Trigonal Ga6N3AsP2 from first principles

This crystal was built from B2NP (P3m1; itself made from BN by substitution) by replacing 33.3% of the P by As in an ordered pattern, then replacing B by Ga.

LDA: plane-wave DFT (VASP), gave the structure
PET-OMat-S: machine-learned potential, relaxed for itself
LAK: meta-GGA DFT (VASP), at the LDA geometry

Computing times, on virtual CPUs of a shared server
Method | k-points | One run
LDA (VASP) | 6×7×7 | 3.4 min on 2 CPUs
LAK (VASP) | 6×7×7 | 2.7 min on 8 CPUs
PET-OMat-S | n/a | under 1 s on 1 CPU
One run is the wall time to compute the 12-atom cell from scratch, at fixed geometry with those k-points, plus any analysis of its bands, orbitals and charges, which differs between methods.

The density of states is a broadened average over interpolated bands, and can be 20% or more from the value at the Fermi level itself. The formation energy's elemental references include orthorhombic P.

data_Ga6N3AsP2
_symmetry_space_group_name_H-M 'P31m'
_symmetry_Int_Tables_number 157
_cell_length_a 6.052
_cell_length_b 6.052
_cell_length_c 5.854
_cell_angle_alpha 90
_cell_angle_beta 90
_cell_angle_gamma 120
loop_
_atom_site_label
_atom_site_fract_x
_atom_site_fract_y
_atom_site_fract_z
Ga1 0 0 0.0444
Ga2 0.3333 0.6667 0.0319
Ga3 0 0.6576 0.4567
N1 0 0.6635 0.1257
As1 0 0 0.6332
P1 0.3333 0.6667 0.6306

At 0 K, PET-OMat-S finds no imaginary vibration at the zone centre.

Property | Method and value
Formation energy (eV/atom) | LDA gives −0.280, PET-OMat-S gives −0.163
Volume per atom (Å³) | LDA gives 15.47, PET-OMat-S gives 16.53
Bulk modulus (GPa) | PET-OMat-S gives 93
Density of states within 0.4 eV of E_F (states/eV per atom) | LDA gives 0.10, LAK gives 0.06

It has no band gap in LDA.